Relaxed structures: Zr6C5O

Films of Zr6C5O with (010) faces were cut to different thicknesses. Each has the bulk's composition, and bare surfaces. Indices refer to the conventional cell of the ordered crystal (C2/m). On the cubic axes of the simpler crystal in which C and O aren't told apart, (010) is of the type {110}. The in-plane lattice was held at the bulk's, and all atoms relaxed.

The (010) surface of Zr6C5O (C2/m), 4.9 Å film, relaxed in r2SCAN:
12
Lattice="5.7483 -0.0016 0 -1.9232 5.4186 0 0 0 16.3481" pbc="T T F"
C 0 0 6.577
Zr 3.836 1.362 6.637
C 1.913 2.708 6.578
Zr -0.011 4.055 6.637
O 2.874 -0.001 8.174
Zr 0.94 1.366 8.174
C -0.962 2.709 8.174
Zr 2.885 4.051 8.174
Zr 3.836 1.362 9.711
Zr -0.011 4.055 9.711
C 0 0 9.771
C 1.913 2.708 9.771

The (010) surface of Zr6C5O (C2/m), 4.9 Å film, relaxed in PBEsol:
12
Lattice="5.6998 0.0003 0 -1.9053 5.372 0 0 0 16.3481" pbc="T T F"
C 0 0 6.579
C 1.897 2.686 6.579
Zr 3.798 1.343 6.652
Zr -0.004 4.029 6.652
O 2.85 0 8.174
Zr 0.932 1.355 8.174
C -0.953 2.686 8.174
Zr 2.862 4.018 8.174
Zr 3.798 1.343 9.696
Zr -0.004 4.029 9.696
C 0 0 9.769
C 1.897 2.686 9.769

The (010) surface of Zr6C5O (C2/m), 9.9 Å film, relaxed in r2SCAN:
24
Lattice="5.7481 -0.0017 0 -1.9232 5.4188 0 0 0 21.2837" pbc="T T F"
C 0 0 6.585
Zr 3.816 1.339 6.64
C 1.912 2.709 6.585
Zr 0.008 4.078 6.64
O 2.874 -0.001 8.084
Zr 0.925 1.373 8.068
C -0.962 2.709 8.052
Zr 2.9 4.044 8.068
C 0 0 9.846
Zr 3.843 1.389 9.889
C 1.912 2.709 9.862
Zr -0.018 4.028 9.889
C 2.874 -0.001 11.421
Zr 0.944 1.319 11.395
C -0.962 2.709 11.437
Zr 2.881 4.099 11.395
C 0 0 13.231
Zr 3.862 1.335 13.216
O 1.912 2.709 13.199
Zr -0.037 4.082 13.216
Zr 0.97 1.369 14.644
Zr 2.855 4.048 14.644
C 2.874 -0.001 14.698
C -0.962 2.709 14.698

The (010) surface of Zr6C5O (C2/m), 9.9 Å film, relaxed in PBEsol:
24
Lattice="5.6996 0.0002 0 -1.9053 5.3722 0 0 0 21.2837" pbc="T T F"
C 0 0 6.601
C 1.897 2.686 6.602
Zr 3.784 1.325 6.677
Zr 0.011 4.047 6.677
O 2.85 0 8.128
Zr 0.921 1.359 8.114
C -0.953 2.686 8.098
Zr 2.873 4.013 8.114
C 0 0 9.838
C 1.897 2.686 9.847
Zr 3.811 1.373 9.877
Zr -0.017 4 9.877
C 2.85 0 11.437
Zr 0.936 1.314 11.407
C -0.953 2.686 11.446
Zr 2.859 4.059 11.407
C 0 0 13.186
Zr 3.826 1.327 13.17
O 1.897 2.686 13.156
Zr -0.031 4.046 13.17
Zr 0.963 1.361 14.606
Zr 2.831 4.011 14.606
C 2.85 0 14.681
C -0.953 2.686 14.682

The (010) surface of Zr6C5O (C2/m), 14.8 Å film, relaxed in r2SCAN:
36
Lattice="5.7481 -0.0017 0 -1.9232 5.4188 0 0 0 26.2192" pbc="T T F"
C 0 0 6.556
Zr 3.819 1.342 6.617
C 1.912 2.709 6.558
Zr 0.006 4.075 6.617
Zr 0.926 1.372 8.047
C -0.962 2.709 8.042
Zr 2.899 4.045 8.047
O 2.874 -0.001 8.066
C 0 0 9.826
Zr 3.844 1.388 9.844
C 1.912 2.709 9.827
Zr -0.019 4.03 9.844
C 2.874 -0.001 11.437
Zr 0.951 1.326 11.394
C -0.962 2.709 11.445
Zr 2.873 4.091 11.394
C 0 0 13.11
Zr 3.874 1.33 13.11
O 1.912 2.709 13.11
Zr -0.049 4.087 13.11
C 2.874 -0.001 14.782
Zr 0.951 1.326 14.825
C -0.962 2.709 14.774
Zr 2.873 4.091 14.825
C 0 0 16.393
Zr 3.844 1.388 16.375
C 1.912 2.709 16.392
Zr -0.019 4.03 16.375
O 2.874 -0.001 18.153
Zr 0.926 1.372 18.172
C -0.962 2.709 18.177
Zr 2.899 4.045 18.172
Zr 3.819 1.342 19.602
Zr 0.006 4.075 19.602
C 0 0 19.664
C 1.912 2.709 19.661

The (010) surface of Zr6C5O (C2/m), 14.8 Å film, relaxed in PBEsol:
36
Lattice="5.6996 0.0002 0 -1.9053 5.3722 0 0 0 26.2192" pbc="T T F"
C 0 0 6.597
C 1.897 2.686 6.6
Zr 3.785 1.328 6.677
Zr 0.009 4.044 6.677
O 2.85 0 8.124
Zr 0.922 1.358 8.11
C -0.953 2.686 8.101
Zr 2.872 4.014 8.11
C 0 0 9.845
C 1.897 2.686 9.844
Zr 3.813 1.372 9.861
Zr -0.019 4 9.861
Zr 0.943 1.319 11.419
Zr 2.851 4.053 11.419
C 2.85 0 11.457
C -0.953 2.686 11.462
C 0 0 13.11
Zr 3.834 1.325 13.11
O 1.897 2.686 13.11
Zr -0.04 4.048 13.11
C 2.85 0 14.762
Zr 0.943 1.319 14.8
C -0.953 2.686 14.757
Zr 2.851 4.053 14.8
C 0 0 16.375
Zr 3.813 1.372 16.358
C 1.897 2.686 16.375
Zr -0.019 4 16.358
O 2.85 0 18.096
Zr 0.922 1.358 18.109
C -0.953 2.686 18.118
Zr 2.872 4.014 18.109
Zr 3.785 1.328 19.543
Zr 0.009 4.044 19.543
C 0 0 19.623
C 1.897 2.686 19.619
